Relaxed structures: Fe3Co4Ni5

Shear strain was applied to Fe3Co4Ni5 between [001] and [010]. The strain is the decrease of the right angle between them, in hundredths of a radian. Only the atoms relaxed in the strained cells.

Fe3Co4Ni5 (Pmm2), +1.8% shear strain between [001] and [010], spin-polarized, relaxed in PBEsol (VASP):
{"group": "Pm", "cell": {"a": 3.485, "b": 3.483, "c": 10.45, "beta": 91.03}, "sites": [["Co", "1b", 0.0001, 0.5, 0.4999], ["Co", "1b", 0.4998, 0.5, 0.6672], ["Co", "1b", 0.5004, 0.5, 0.3337], ["Co", "1b", 0.9994, 0.5, 0.8326], ["Fe", "1a", 0, 0, 0.335], ["Fe", "1a", 0.0001, 0, 0.6663], ["Fe", "1a", 0.0002, 0, 0.9982], ["Ni", "1a", 0.4994, 0, 0.8343], ["Ni", "1a", 0.5, 0, 0.5006], ["Ni", "1a", 0.5002, 0, 0.1665], ["Ni", "1b", 0.0001, 0.5, 0.1667], ["Ni", "1b", 0.5003, 0.5, 0.9991]]}

Fe3Co4Ni5 (Pmm2), +3.6% shear strain between [001] and [010], spin-polarized, relaxed in PBEsol (VASP):
{"group": "Pm", "cell": {"a": 3.485, "b": 3.483, "c": 10.451, "beta": 92.06}, "sites": [["Co", "1b", 0.0001, 0.5, 0.4999], ["Co", "1b", 0.4998, 0.5, 0.6672], ["Co", "1b", 0.5007, 0.5, 0.3337], ["Co", "1b", 0.999, 0.5, 0.8325], ["Fe", "1a", 0.0002, 0, 0.6662], ["Fe", "1a", 0.0004, 0, 0.9982], ["Fe", "1a", 0, 0, 0.335], ["Ni", "1a", 0.4988, 0, 0.8343], ["Ni", "1a", 0.5, 0, 0.5006], ["Ni", "1a", 0.5003, 0, 0.1665], ["Ni", "1b", 0.0001, 0.5, 0.1667], ["Ni", "1b", 0.5008, 0.5, 0.9991]]}

Fe3Co4Ni5 (Pmm2), +5.4% shear strain between [001] and [010], spin-polarized, relaxed in PBEsol (VASP):
{"group": "Pm", "cell": {"a": 3.486, "b": 3.483, "c": 10.453, "beta": 93.09}, "sites": [["Co", "1b", 0, 0.5, 0.4999], ["Co", "1b", 0.4995, 0.5, 0.6672], ["Co", "1b", 0.5011, 0.5, 0.3337], ["Co", "1b", 0.9984, 0.5, 0.8325], ["Fe", "1a", 0.0003, 0, 0.6662], ["Fe", "1a", 0.0008, 0, 0.9982], ["Fe", "1a", 0, 0, 0.3349], ["Ni", "1a", 0.498, 0, 0.8344], ["Ni", "1a", 0.4999, 0, 0.5006], ["Ni", "1a", 0.5005, 0, 0.1665], ["Ni", "1b", 0.0002, 0.5, 0.1668], ["Ni", "1b", 0.5013, 0.5, 0.999]]}
